Relaxed structures from a DFT study of As on Al's site in AlSb (F-43m)

They can include metastable forms and reference structures, such as a clean host or a free molecule. Learned potentials proposed many of the starting structures, and made any amorphous part.

A periodic cell (AlSb), relaxed in r2SCAN+rVV10:
{"group": "F-43m", "cell": {"a": 6.158}, "sites": [["Al", "4c", 0.25, 0.25, 0.25], ["Sb", "4a", 0, 0, 0]]}

A periodic cell (26 Al, 1 As and 27 Sb atoms, charge +2), relaxed in r2SCAN+rVV10:
54
Lattice="9.2372 0 -9.2372 0 9.2372 -9.2372 9.2372 9.2372 0" pbc="T T T"
Sb 10.822 10.821 -16.879
Sb 13.876 13.876 -16.914
Sb 16.919 16.912 -16.919
Sb 13.861 10.808 -13.851
Sb 16.918 13.873 -13.867
Sb 13.856 16.933 -13.855
Sb 10.777 7.699 -13.822
Sb 7.702 10.768 -13.834
Sb 10.798 13.872 -13.842
Al 6.162 6.171 -12.311
Al 9.237 9.236 -12.295
Al 12.304 12.31 -12.298
Sb 10.767 4.641 -10.766
Sb 7.695 7.702 -10.776
Sb 13.825 7.697 -10.776
Sb 4.633 10.77 -10.763
Sb 10.774 10.777 -10.774
Sb 16.889 10.813 -10.831
Sb 7.695 13.819 -10.78
Sb 13.839 13.876 -10.793
Sb 10.792 16.913 -10.793
As 9.241 0.036 -9.233
Al 6.133 3.103 -9.193
Al 3.093 6.141 -9.169
Al 9.236 6.182 -9.237
Al 6.176 9.237 -9.234
Al 12.298 9.236 -9.237
Al 9.239 12.3 -9.235
Sb 7.703 4.64 -7.71
Sb 4.646 7.702 -7.695
Sb 10.778 7.7 -7.697
Sb 7.701 10.776 -7.699
Sb 13.841 10.769 -7.709
Sb 10.78 13.824 -7.692
Al 3.091 3.068 -6.152
Al 6.149 6.136 -6.155
Al 12.314 6.173 -6.162
Al 9.237 9.234 -6.176
Al 6.176 12.31 -6.17
Al 6.143 0.045 -6.143
Al 9.177 3.109 -6.126
Al 0.066 6.141 -6.14
Al 3.108 9.171 -6.123
Sb 7.698 7.693 -4.652
Sb 4.618 4.608 -4.619
Sb 10.773 10.767 -4.64
Al 3.097 0.046 -3.093
Al 0.058 3.104 -3.108
Al 6.144 3.067 -3.086
Al 3.085 6.136 -3.083
Al 9.173 6.137 -3.092
Al 6.131 9.161 -3.109
Al 6.146 6.138 -0.068
Al 3.103 3.11 -0.045

A periodic cell (26 Al, 1 As and 27 Sb atoms), relaxed in r2SCAN+rVV10:
54
Lattice="9.2372 0 -9.2372 0 9.2372 -9.2372 9.2372 9.2372 0" pbc="T T T"
Al 15.377 15.388 -18.438
Sb 10.751 10.782 -16.966
Sb 13.825 13.819 -16.94
Sb 16.805 16.906 -16.784
Al 15.386 12.307 -15.389
Al 12.308 15.376 -15.401
Al 18.45 15.385 -15.37
Sb 10.76 7.698 -13.852
Sb 13.848 10.75 -13.864
Sb 10.768 13.82 -13.885
Sb 13.855 16.9 -13.856
Sb 7.683 10.791 -13.837
Sb 16.931 13.83 -13.835
Al 6.168 6.149 -12.307
Al 12.327 6.177 -12.317
Al 9.234 9.248 -12.311
Al 12.321 12.308 -12.326
Al 9.275 15.391 -12.329
Sb 10.933 16.905 -10.9
Sb 10.78 4.646 -10.781
Sb 7.696 7.705 -10.777
Sb 13.863 7.703 -10.757
Sb 4.642 10.791 -10.79
Sb 10.778 10.786 -10.774
Sb 16.936 10.836 -10.769
Sb 13.877 13.83 -10.782
Sb 7.716 13.899 -10.756
Al 12.346 15.382 -9.259
As 9.213 18.365 -9.261
Al 6.157 3.084 -9.204
Al 9.237 6.173 -9.236
Al 6.165 9.247 -9.237
Al 12.315 9.245 -9.231
Al 9.239 12.324 -9.234
Sb 7.693 4.646 -7.693
Sb 4.625 7.697 -7.711
Sb 10.781 7.702 -7.693
Sb 7.702 10.786 -7.693
Sb 13.839 10.793 -7.682
Sb 10.765 13.894 -7.71
Al 3.066 3.114 -6.166
Al 9.201 3.062 -6.177
Al 3.057 9.211 -6.181
Al 9.246 9.246 -6.157
Al 6.101 0.027 -6.099
Al 6.159 6.176 -6.144
Sb 4.62 4.631 -4.617
Sb 7.72 7.704 -4.608
Sb 10.792 10.791 -4.628
Al 3.141 0.026 -3.133
Al 0.03 3.082 -3.075
Al 6.177 3.121 -3.062
Al 6.175 9.231 -3.06
Al 3.063 3.063 -0.039

A periodic cell (26 Al, 1 As and 27 Sb atoms, charge -2), relaxed in r2SCAN+rVV10:
54
Lattice="9.2372 0 -9.2372 0 9.2372 -9.2372 9.2372 9.2372 0" pbc="T T T"
Sb 13.783 13.792 -16.964
Sb 10.795 10.711 -16.922
Sb 16.674 16.89 -16.726
Al 9.206 6.246 -15.419
Al 12.363 9.268 -15.351
Al 15.387 12.351 -15.366
Sb 10.765 7.739 -13.852
Sb 7.641 10.808 -13.855
Sb 10.742 13.785 -13.922
Sb 13.798 16.93 -13.903
Sb 13.928 10.771 -13.788
Sb 16.962 13.863 -13.831
Al 15.36 15.39 -12.351
Al 12.292 6.194 -12.311
Al 9.213 9.269 -12.325
Al 12.347 12.347 -12.324
Al 15.539 9.34 -12.169
Al 18.32 12.233 -12.22
Sb 11.005 16.879 -11.028
Sb 10.739 4.616 -10.823
Sb 7.671 7.711 -10.803
Sb 13.854 7.734 -10.785
Sb 4.622 10.813 -10.826
Sb 10.759 10.819 -10.791
Sb 7.7 13.953 -10.77
Sb 13.89 13.853 -10.749
Sb 17.229 10.555 -10.479
Al 15.492 12.225 -9.386
Al 3.073 6.232 -9.264
Al 9.214 6.152 -9.26
Al 6.15 9.267 -9.258
Al 15.323 6.173 -9.197
Al 12.302 9.264 -9.243
Al 9.226 12.366 -9.247
As 0.555 8.416 -8.695
Sb 7.655 4.612 -7.735
Sb 4.628 7.733 -7.703
Sb 10.747 7.713 -7.725
Sb 7.684 10.818 -7.712
Sb 13.821 10.868 -7.745
Sb 10.737 13.96 -7.739
Al 9.184 3.021 -6.239
Al 12.268 6.133 -6.197
Al 6.172 6.19 -6.177
Al 9.232 9.264 -6.168
Al 12.254 12.391 -6.219
Al 15.258 9.32 -6.134
Sb 4.59 4.667 -4.648
Sb 7.694 7.735 -4.612
Sb 10.727 10.871 -4.648
Al 12.339 9.328 -3.207
Al 6.157 3.169 -3.08
Al 9.279 6.172 -3.142
Al 2.999 3.031 -0.051

A periodic cell (26 Al, 1 As and 27 Sb atoms, charge -1, atomic moments summing to 0.4 μB), relaxed in r2SCAN+rVV10:
54
Lattice="9.2372 0 -9.2372 0 9.2372 -9.2372 9.2372 9.2372 0" pbc="T T T"
Al 12.23 12.222 -18.416
Al 15.362 15.407 -18.396
Sb 10.548 10.58 -17.166
Sb 13.796 13.804 -16.941
Sb 16.762 16.88 -16.705
Al 12.207 9.283 -15.506
Al 9.298 12.226 -15.482
Al 15.377 12.326 -15.383
Al 12.334 15.385 -15.377
Al 9.222 6.167 -15.328
Al 6.132 9.304 -15.276
Sb 13.792 10.761 -13.918
Sb 10.771 13.808 -13.91
Sb 10.788 7.725 -13.837
Sb 7.725 10.847 -13.806
Sb 16.947 13.82 -13.816
Sb 13.889 16.915 -13.825
Al 6.196 6.149 -12.282
Al 12.335 6.201 -12.282
Al 3.202 9.298 -12.338
Al 9.252 9.265 -12.294
Al 15.36 9.276 -12.347
Al 12.329 12.327 -12.332
Al 6.222 12.412 -12.253
Al 9.32 15.411 -12.339
Sb 11.011 16.882 -10.936
Sb 7.722 7.716 -10.753
Sb 10.795 10.813 -10.75
Sb 16.874 10.846 -10.827
Sb 13.899 13.823 -10.766
Sb 10.811 4.637 -10.748
Sb 13.881 7.736 -10.741
Sb 4.672 10.846 -10.749
Sb 7.754 13.97 -10.718
Al 6.191 3.092 -9.187
Al 3.154 6.166 -9.25
Al 9.26 6.17 -9.213
Al 6.182 9.264 -9.222
Al 12.336 9.273 -9.204
Al 9.262 12.365 -9.211
Sb 7.725 4.64 -7.659
Sb 4.641 7.726 -7.682
Sb 10.802 7.72 -7.672
Sb 7.725 10.812 -7.678
Sb 10.793 13.936 -7.684
Sb 13.865 10.816 -7.646
Al 3.092 3.15 -6.137
Al 6.195 6.204 -6.132
Al 9.269 9.271 -6.135
Sb 4.652 4.671 -4.585
Sb 7.736 7.738 -4.584
Sb 10.826 10.809 -4.601
Al 0.044 3.086 -3.041
As 8.807 8.692 -0.419

A periodic cell (26 Al, 1 As and 27 Sb atoms, charge +1, atomic moments summing to 0.5 μB), relaxed in r2SCAN+rVV10:
54
Lattice="9.2372 0 -9.2372 0 9.2372 -9.2372 9.2372 9.2372 0" pbc="T T T"
Sb 10.802 10.821 -16.907
Sb 13.854 13.857 -16.924
Sb 16.872 16.904 -16.862
Sb 13.855 10.784 -13.856
Sb 10.785 13.855 -13.858
Sb 16.926 13.858 -13.852
Sb 13.856 16.925 -13.854
Sb 10.775 7.697 -13.837
Sb 7.699 10.774 -13.836
Al 6.164 6.164 -12.31
Al 9.24 9.237 -12.302
Al 6.159 12.319 -12.312
Al 12.313 12.312 -12.311
Sb 10.775 4.641 -10.773
Sb 7.697 7.702 -10.775
Sb 13.844 7.697 -10.773
Sb 4.634 10.775 -10.773
Sb 10.778 10.781 -10.776
Sb 16.904 10.834 -10.808
Sb 7.702 13.852 -10.771
Sb 13.858 13.858 -10.786
Sb 10.849 16.903 -10.84
Al 6.141 3.098 -9.199
Al 3.097 6.143 -9.21
Al 9.238 6.175 -9.236
Al 6.169 9.237 -9.233
Al 12.306 9.236 -9.239
Al 9.238 12.308 -9.236
As 9.234 18.467 -9.24
Sb 7.699 4.641 -7.701
Sb 4.633 7.697 -7.699
Sb 10.778 7.701 -7.697
Sb 7.698 10.78 -7.696
Sb 13.842 10.774 -7.7
Sb 10.773 13.851 -7.702
Al 6.15 6.148 -6.15
Al 12.312 6.164 -6.161
Al 9.235 9.235 -6.169
Al 6.164 12.313 -6.161
Al 12.314 12.316 -6.161
Al 6.131 0.032 -6.128
Al 9.193 3.095 -6.142
Al 0.028 6.144 -6.139
Al 3.088 9.194 -6.147
Sb 4.617 4.608 -4.619
Sb 7.7 7.695 -4.633
Sb 10.775 10.773 -4.635
Al 3.108 0.032 -3.105
Al 0.042 3.097 -3.096
Al 3.089 6.148 -3.084
Al 9.212 6.145 -3.092
Al 6.15 9.197 -3.088
Al 3.094 3.095 -0.038
Al 6.145 6.145 -0.023

A periodic cell (26 Al, 1 As and 27 Sb atoms, charge -1, atomic moments summing to 0.4 μB), relaxed in r2SCAN+rVV10:
54
Lattice="9.2372 0 -9.2372 0 9.2372 -9.2372 9.2372 9.2372 0" pbc="T T T"
Al 12.223 12.212 -18.38
Al 15.356 15.375 -18.443
Sb 10.527 10.563 -17.19
Sb 13.805 13.805 -16.941
Sb 16.79 16.859 -16.783
Al 12.201 9.338 -15.517
Al 9.338 12.217 -15.494
Al 15.385 12.327 -15.384
Al 12.339 15.38 -15.376
Al 9.249 6.164 -15.348
Al 6.15 9.287 -15.312
Sb 10.799 7.734 -13.857
Sb 13.803 10.77 -13.914
Sb 10.772 13.812 -13.906
Sb 7.737 10.831 -13.836
Sb 16.955 13.829 -13.819
Sb 13.892 16.918 -13.823
Al 15.36 9.269 -12.355
Al 9.276 15.389 -12.355
Al 6.199 6.15 -12.28
Al 12.324 6.189 -12.301
Al 3.168 9.287 -12.326
Al 9.25 9.251 -12.309
Al 12.333 12.329 -12.335
Al 6.2 12.361 -12.285
Sb 10.932 16.87 -10.913
Sb 7.728 7.71 -10.754
Sb 13.867 7.721 -10.762
Sb 10.796 10.799 -10.767
Sb 16.888 10.817 -10.825
Sb 13.896 13.83 -10.763
Sb 10.823 4.624 -10.748
Sb 4.648 10.832 -10.745
Sb 7.733 13.906 -10.749
Al 6.19 3.082 -9.179
Al 3.134 6.167 -9.231
Al 9.258 6.151 -9.222
Al 6.172 9.251 -9.233
Al 12.326 9.25 -9.223
Al 9.256 12.336 -9.226
Sb 7.731 4.627 -7.655
Sb 4.625 7.738 -7.681
Sb 10.8 7.703 -7.68
Sb 7.715 10.798 -7.687
Sb 13.86 10.79 -7.665
Sb 10.79 13.899 -7.692
Al 6.179 6.194 -6.154
Al 9.26 9.254 -6.154
Al 3.1 3.127 -6.146
Sb 4.647 4.657 -4.597
Sb 7.719 7.728 -4.613
Sb 10.82 10.791 -4.619
Al 0.064 3.077 -3.05
As 8.484 8.398 -0.749

A periodic cell (26 Al, 1 As and 27 Sb atoms, charge -2), relaxed in r2SCAN+rVV10:
54
Lattice="9.2372 0 -9.2372 0 9.2372 -9.2372 9.2372 9.2372 0" pbc="T T T"
Al 12.291 12.252 -18.286
Sb 10.526 10.575 -17.231
Sb 13.988 13.96 -17.174
Sb 16.506 16.674 -16.365
Al 12.186 9.34 -15.551
Al 9.35 12.231 -15.532
Al 15.363 12.418 -15.477
Al 12.473 15.374 -15.496
Al 9.235 6.13 -15.248
Sb 13.805 10.819 -13.996
Sb 10.859 13.826 -14.017
Sb 10.812 7.743 -13.853
Sb 7.761 10.887 -13.81
Sb 16.971 13.733 -13.75
Sb 13.854 16.932 -13.788
Al 15.305 9.292 -12.425
Al 12.332 12.329 -12.372
Al 6.198 6.133 -12.308
Al 12.29 6.148 -12.3
Al 3.094 9.233 -12.275
Al 9.249 9.254 -12.309
Al 6.164 12.359 -12.276
Sb 10.774 16.901 -10.897
Sb 7.722 7.701 -10.771
Sb 13.816 7.753 -10.832
Sb 16.862 10.653 -10.754
Sb 4.608 10.821 -10.753
Sb 10.8 10.81 -10.773
Sb 13.873 13.832 -10.779
Sb 7.79 13.888 -10.847
Sb 10.818 4.571 -10.735
Al 6.163 9.255 -9.257
Al 12.306 15.432 -9.304
Al 6.178 3.053 -9.222
Al 9.267 6.143 -9.243
Al 12.322 9.254 -9.224
Al 9.245 12.344 -9.24
Sb 7.71 4.619 -7.693
Sb 4.593 7.726 -7.727
Sb 10.802 7.697 -7.686
Sb 7.707 10.798 -7.703
Sb 13.831 10.818 -7.658
Sb 10.749 13.938 -7.701
Al 3.036 3.139 -6.153
Al 6.149 6.187 -6.191
Al 9.242 9.245 -6.16
Al 6.092 0.155 -5.967
Sb 4.623 4.647 -4.616
Sb 7.688 7.708 -4.631
Sb 10.798 10.77 -4.607
Al 9.335 6.11 -3.227
Al 0.027 2.959 -2.954
Al 6.536 6.56 -0.259
As 8.474 8.373 -0.267

A periodic cell (26 Al, 1 As and 27 Sb atoms, charge -2), relaxed in r2SCAN+rVV10:
54
Lattice="9.2372 0 -9.2372 0 9.2372 -9.2372 9.2372 9.2372 0" pbc="T T T"
Sb 13.811 13.822 -16.963
Sb 10.803 10.776 -16.932
Sb 16.73 16.903 -16.722
Al 9.197 6.208 -15.377
Al 12.322 9.256 -15.402
Al 15.379 12.344 -15.365
Sb 10.764 7.739 -13.854
Sb 7.661 10.824 -13.852
Sb 10.752 13.814 -13.916
Sb 13.827 16.934 -13.894
Sb 13.9 10.753 -13.817
Sb 16.957 13.833 -13.809
Al 12.309 6.217 -12.309
Al 9.226 9.276 -12.322
Al 12.353 12.348 -12.338
Al 15.374 15.387 -12.336
Al 15.533 9.367 -12.181
Al 18.356 12.231 -12.203
Sb 11.018 16.893 -11.018
Sb 10.759 4.636 -10.821
Sb 7.687 7.715 -10.798
Sb 13.871 7.753 -10.779
Sb 4.646 10.829 -10.818
Sb 10.771 10.828 -10.79
Sb 13.894 13.845 -10.75
Sb 7.717 13.966 -10.768
Sb 17.227 10.566 -10.482
Al 15.504 12.236 -9.375
Al 3.088 6.229 -9.266
Al 9.233 6.165 -9.251
Al 6.171 9.276 -9.254
Al 15.355 6.201 -9.193
Al 12.32 9.282 -9.238
Al 9.242 12.378 -9.244
As 0.618 8.446 -8.667
Sb 7.662 4.632 -7.732
Sb 4.641 7.74 -7.715
Sb 10.765 7.73 -7.718
Sb 7.698 10.832 -7.708
Sb 13.845 10.873 -7.731
Sb 10.75 13.966 -7.726
Al 9.191 3.055 -6.23
Al 6.184 6.214 -6.176
Al 12.287 6.15 -6.192
Al 9.249 9.283 -6.162
Al 12.278 12.402 -6.208
Al 6.054 0.081 -6.129
Sb 4.608 4.688 -4.642
Sb 7.703 7.759 -4.61
Sb 10.755 10.875 -4.637
Al 3.133 0.095 -3.195
Al 6.175 3.182 -3.079
Al 9.286 6.198 -3.136
Al 3.033 3.065 -0.053

A periodic cell (63 Al, 1 As and 64 Sb atoms, charge -2), relaxed in r2SCAN+rVV10:
128
Lattice="-12.3163 0 12.3163 0 12.3163 12.3163 -12.3163 12.3163 0" pbc="T T T"
As -11.715 11.558 0.594
Al -0.037 3.034 3.031
Al -12.32 9.293 3.054
Sb -4.627 4.632 4.617
Sb -7.705 7.716 4.611
Sb -10.773 10.789 4.631
Sb -13.881 13.854 4.625
Al -3.086 3.091 6.163
Al -6.161 6.181 6.156
Al -9.252 9.246 6.168
Al -12.327 12.31 6.157
Al -6.108 12.306 6.209
Sb -7.7 4.633 7.691
Sb -10.782 7.685 7.699
Sb -4.614 7.718 7.702
Sb -13.872 10.772 7.693
Sb -7.695 10.772 7.712
Sb -16.948 13.859 7.686
Sb -10.789 13.858 7.695
Sb -13.864 16.949 7.703
Al -6.152 3.093 9.231
Al -9.256 6.146 9.248
Al -12.33 9.226 9.231
Al -15.406 12.32 9.228
Al -9.242 12.322 9.239
Al -12.316 15.406 9.235
Al -3.064 6.194 9.254
Al -6.151 9.248 9.263
Sb -10.81 4.588 10.744
Sb -13.862 7.677 10.771
Sb -7.701 7.684 10.784
Sb -16.94 10.772 10.763
Sb -10.788 10.772 10.772
Sb -4.604 10.804 10.768
Sb -20.005 13.857 10.754
Sb -13.862 13.865 10.771
Sb -7.7 13.856 10.787
Sb -10.779 16.949 10.774
Sb -16.931 16.951 10.772
Sb -13.844 20.057 10.793
Al -9.282 3.041 12.279
Al -12.321 6.121 12.315
Al -15.402 9.225 12.305
Al -9.248 9.226 12.316
Al -3.131 9.233 12.334
Al -21.569 9.284 12.315
Al -18.476 12.309 12.308
Al -12.323 12.319 12.313
Al -6.15 12.313 12.331
Al -15.397 15.408 12.317
Al -9.239 15.408 12.315
Al -18.505 18.435 12.337
Al -12.309 18.493 12.324
Sb -13.89 4.585 13.824
Sb -13.862 10.771 13.849
Sb -16.936 13.858 13.844
Sb -4.625 13.908 13.826
Sb -20.051 16.877 13.843
Sb -10.785 20.047 13.848
Sb -16.93 7.683 13.854
Sb -10.784 7.675 13.851
Sb -19.999 10.784 13.862
Sb -7.711 10.772 13.855
Sb -23.029 13.856 13.913
Sb -10.783 13.864 13.853
Sb -13.859 16.949 13.856
Sb -7.705 16.954 13.856
Sb -16.965 19.975 13.858
Sb -14.08 23.004 14.031
Al -15.383 6.142 15.38
Al -18.46 9.244 15.383
Al -12.319 9.224 15.388
Al -6.173 9.22 15.392
Al -21.525 12.317 15.422
Al -15.393 12.323 15.395
Al -9.241 12.32 15.396
Al -3.176 12.361 15.429
Al -18.483 15.379 15.405
Al -12.32 15.408 15.398
Al -6.17 15.41 15.382
Al -21.567 18.431 15.385
Al -15.384 18.49 15.423
Al -9.258 18.498 15.374
Sb -13.847 7.68 16.937
Sb -16.92 10.773 16.941
Sb -10.782 10.77 16.925
Sb -13.849 13.857 16.939
Sb -7.701 13.865 16.934
Sb -23.109 16.874 16.898
Sb -16.93 16.921 16.931
Sb -10.777 16.956 16.93
Sb -20.029 19.983 16.924
Sb -16.97 23.086 16.94
Sb -19.965 13.827 16.982
Sb -13.813 20.005 16.955
Al -24.612 18.432 18.449
Al -15.397 21.538 18.45
Al -15.368 9.248 18.484
Al -9.245 9.22 18.465
Al -12.303 12.313 18.487
Al -6.17 12.296 18.466
Al -21.544 15.378 18.464
Al -15.402 15.384 18.495
Al -9.252 15.411 18.465
Al -12.339 18.442 18.502
Al -18.479 18.453 18.472
Sb -13.865 10.806 20.033
Sb -10.808 13.909 20.011
Sb -20.02 16.92 20.02
Sb -13.853 16.902 20.041
Sb -23.093 19.975 19.991
Sb -16.949 20.015 20.001
Sb -20.012 23.087 19.984
Sb -16.882 13.823 20.069
Al -12.301 9.235 21.509
Al -9.203 12.365 21.462
Al -15.415 18.455 21.537
Al -12.441 15.298 21.645
Al -18.458 15.382 21.55
Al -21.525 18.489 21.568
Al -18.498 21.538 21.554
Al -15.272 12.408 21.681
Sb -22.907 22.997 22.874
Sb -16.909 16.898 23.097
Sb -19.986 19.998 23.138
Sb -13.62 13.646 23.332
Al -15.307 15.295 24.51
Al -18.443 18.438 24.613

A periodic cell (63 Al, 1 As and 64 Sb atoms, charge +2), relaxed in r2SCAN+rVV10:
128
Lattice="-12.3163 0 12.3163 0 12.3163 12.3163 -12.3163 12.3163 0" pbc="T T T"
Al -6.164 6.157 0.008
Al -3.108 3.108 0.051
Al -9.216 9.217 0.062
Al -3.1 0.062 3.099
Al -6.17 3.081 3.089
Al -0.056 3.11 3.109
Al -9.224 6.136 3.091
Al -3.093 6.159 3.087
Al -12.252 9.218 3.1
Al -6.147 9.214 3.089
Al -9.212 12.26 3.107
Sb -4.62 4.607 4.618
Sb -7.696 7.685 4.623
Sb -13.853 13.855 4.647
Sb -10.77 10.773 4.651
Al -9.225 3.08 6.145
Al -3.094 9.217 6.141
Al -6.158 0.006 6.158
Al -3.093 3.081 6.172
Al -6.159 6.144 6.159
Al -12.305 6.16 6.154
Al -0.014 6.16 6.162
Al -15.387 9.248 6.166
Al -9.223 9.217 6.175
Al -12.311 12.317 6.185
Al -6.159 12.303 6.159
Al -9.24 15.396 6.173
Sb -7.698 4.608 7.698
Sb -10.782 7.695 7.707
Sb -4.622 7.686 7.694
Sb -13.854 10.779 7.71
Sb -7.7 10.776 7.705
Sb -16.933 13.843 7.705
Sb -10.774 13.859 7.71
Sb -13.852 16.923 7.7
Al -9.216 0.061 9.218
Al -12.261 3.108 9.208
Al -6.147 3.083 9.229
Al -3.093 6.137 9.226
Al -15.393 6.175 9.238
Al -9.226 6.16 9.227
Al -18.467 9.248 9.245
Al -12.312 9.242 9.242
Al -6.171 9.215 9.227
Al -0.063 9.216 9.215
Al -15.39 12.318 9.246
Al -9.244 12.309 9.243
Al -3.105 12.259 9.209
Al -12.322 15.387 9.246
Al -6.171 15.396 9.237
Al -9.246 18.467 9.245
Sb -10.779 4.643 10.781
Sb -13.858 7.71 10.775
Sb -7.706 7.693 10.783
Sb -16.925 10.777 10.781
Sb -10.784 10.779 10.782
Sb -4.646 10.774 10.77
Sb -19.987 13.855 10.783
Sb -13.856 13.852 10.785
Sb -7.708 13.858 10.77
Sb -16.934 16.925 10.785
Sb -10.776 16.922 10.777
Sb -13.859 19.982 10.774
As -12.314 0.006 12.315
Al -9.21 3.108 12.266
Al -12.316 6.187 12.316
Al -6.154 6.161 12.308
Al -15.392 9.241 12.321
Al -9.244 9.241 12.31
Al -3.099 9.217 12.255
Al -18.448 12.318 12.323
Al -12.319 12.316 12.317
Al -6.183 12.316 12.309
Al -15.392 15.39 12.318
Al -9.243 15.385 12.32
Al -12.316 18.449 12.317
Sb -16.93 7.692 13.847
Sb -7.707 10.775 13.85
Sb -4.646 13.855 13.849
Sb -7.699 16.923 13.85
Sb -13.854 4.644 13.852
Sb -10.776 7.71 13.859
Sb -19.986 10.775 13.862
Sb -13.857 10.782 13.85
Sb -10.779 13.846 13.852
Sb -23.063 13.892 13.891
Sb -16.927 13.861 13.865
Sb -20.015 16.937 13.873
Sb -13.854 16.923 13.859
Sb -16.924 20.025 13.866
Sb -10.773 19.983 13.859
Sb -13.881 23.071 13.881
Al -9.239 6.176 15.395
Al -12.326 9.243 15.388
Al -6.165 9.247 15.388
Al -15.393 12.311 15.392
Al -9.242 12.313 15.388
Al -18.463 15.398 15.398
Al -12.311 15.385 15.389
Al -15.385 18.47 15.389
Sb -13.854 7.694 16.924
Sb -16.935 10.775 16.927
Sb -10.78 10.775 16.922
Sb -7.701 13.842 16.929
Sb -20.019 13.871 16.934
Sb -13.86 13.857 16.924
Sb -23.078 16.936 16.935
Sb -16.934 16.949 16.938
Sb -10.781 16.923 16.933
Sb -20.011 20.025 16.937
Sb -13.863 20.027 16.927
Sb -16.925 23.086 16.926
Al -12.32 12.315 18.448
Al -9.245 9.247 18.466
Al -15.393 15.396 18.461
Al -18.473 18.487 18.475
Sb -13.862 10.773 19.982
Sb -16.931 13.871 20.016
Sb -10.781 13.854 19.986
Sb -20.012 16.948 20.012
Sb -13.87 16.936 20.015
Sb -23.084 20.023 20.022
Sb -16.935 20.026 20.013
Sb -20.022 23.085 20.022
Sb -13.888 13.891 23.06
Sb -16.933 16.936 23.075
Sb -20.023 20.024 23.082
Sb -23.066 23.067 23.065

A periodic cell (64 Al and 64 Sb atoms), relaxed in r2SCAN+rVV10:
128
Lattice="-12.3163 0 12.3163 0 12.3163 12.3163 -12.3163 12.3163 0" pbc="T T T"
Al 0 0 0
Al -3.079 3.079 0
Al -6.158 6.158 0
Al -9.237 9.237 0
Al -3.079 0 3.079
Al -6.158 3.079 3.079
Al 0 3.079 3.079
Al -9.237 6.158 3.079
Al -3.079 6.158 3.079
Al -12.316 9.237 3.079
Al -6.158 9.237 3.079
Al -9.237 12.316 3.079
Sb -4.619 4.619 4.619
Sb -7.698 7.698 4.619
Sb -10.777 10.777 4.619
Sb -13.856 13.856 4.619
Al -6.158 0 6.158
Al -9.237 3.079 6.158
Al -3.079 3.079 6.158
Al -12.316 6.158 6.158
Al -6.158 6.158 6.158
Al 0 6.158 6.158
Al -15.395 9.237 6.158
Al -9.237 9.237 6.158
Al -3.079 9.237 6.158
Al -12.316 12.316 6.158
Al -6.158 12.316 6.158
Al -9.237 15.395 6.158
Sb -7.698 4.619 7.698
Sb -10.777 7.698 7.698
Sb -4.619 7.698 7.698
Sb -13.856 10.777 7.698
Sb -7.698 10.777 7.698
Sb -16.935 13.856 7.698
Sb -10.777 13.856 7.698
Sb -13.856 16.935 7.698
Al -9.237 0 9.237
Al -12.316 3.079 9.237
Al -6.158 3.079 9.237
Al -15.395 6.158 9.237
Al -9.237 6.158 9.237
Al -3.079 6.158 9.237
Al -18.474 9.237 9.237
Al -12.316 9.237 9.237
Al -6.158 9.237 9.237
Al 0 9.237 9.237
Al -15.395 12.316 9.237
Al -9.237 12.316 9.237
Al -3.079 12.316 9.237
Al -12.316 15.395 9.237
Al -6.158 15.395 9.237
Al -9.237 18.474 9.237
Sb -10.777 4.619 10.777
Sb -13.856 7.698 10.777
Sb -7.698 7.698 10.777
Sb -16.935 10.777 10.777
Sb -10.777 10.777 10.777
Sb -4.619 10.777 10.777
Sb -20.014 13.856 10.777
Sb -13.856 13.856 10.777
Sb -7.698 13.856 10.777
Sb -16.935 16.935 10.777
Sb -10.777 16.935 10.777
Sb -13.856 20.014 10.777
Al -9.237 3.079 12.316
Al -12.316 6.158 12.316
Al -6.158 6.158 12.316
Al -15.395 9.237 12.316
Al -9.237 9.237 12.316
Al -3.079 9.237 12.316
Al -18.474 12.316 12.316
Al -12.316 12.316 12.316
Al -6.158 12.316 12.316
Al -15.395 15.395 12.316
Al -9.237 15.395 12.316
Al -12.316 18.474 12.316
Sb -13.856 4.619 13.856
Sb -16.935 7.698 13.856
Sb -10.777 7.698 13.856
Sb -20.014 10.777 13.856
Sb -13.856 10.777 13.856
Sb -7.698 10.777 13.856
Sb -23.093 13.856 13.856
Sb -16.935 13.856 13.856
Sb -10.777 13.856 13.856
Sb -4.619 13.856 13.856
Sb -20.014 16.935 13.856
Sb -13.856 16.935 13.856
Sb -7.698 16.935 13.856
Sb -16.935 20.014 13.856
Sb -10.777 20.014 13.856
Sb -13.856 23.093 13.856
Al -9.237 6.158 15.395
Al -12.316 9.237 15.395
Al -6.158 9.237 15.395
Al -15.395 12.316 15.395
Al -9.237 12.316 15.395
Al -18.475 15.395 15.395
Al -12.316 15.395 15.395
Al -15.395 18.474 15.395
Sb -13.856 7.698 16.935
Sb -16.935 10.777 16.935
Sb -10.777 10.777 16.935
Sb -20.014 13.856 16.935
Sb -13.856 13.856 16.935
Sb -7.698 13.856 16.935
Sb -23.093 16.935 16.935
Sb -16.935 16.935 16.935
Sb -10.777 16.935 16.935
Sb -20.014 20.014 16.935
Sb -13.856 20.014 16.935
Sb -16.935 23.093 16.935
Al -9.237 9.237 18.474
Al -12.316 12.316 18.474
Al -15.395 15.395 18.474
Al -18.474 18.474 18.474
Sb -13.856 10.777 20.014
Sb -16.935 13.856 20.014
Sb -10.777 13.856 20.014
Sb -20.014 16.935 20.014
Sb -13.856 16.935 20.014
Sb -23.093 20.014 20.014
Sb -16.935 20.014 20.014
Sb -20.014 23.093 20.014
Sb -13.856 13.856 23.093
Sb -16.935 16.935 23.093
Sb -20.014 20.014 23.093
Sb -23.093 23.093 23.093
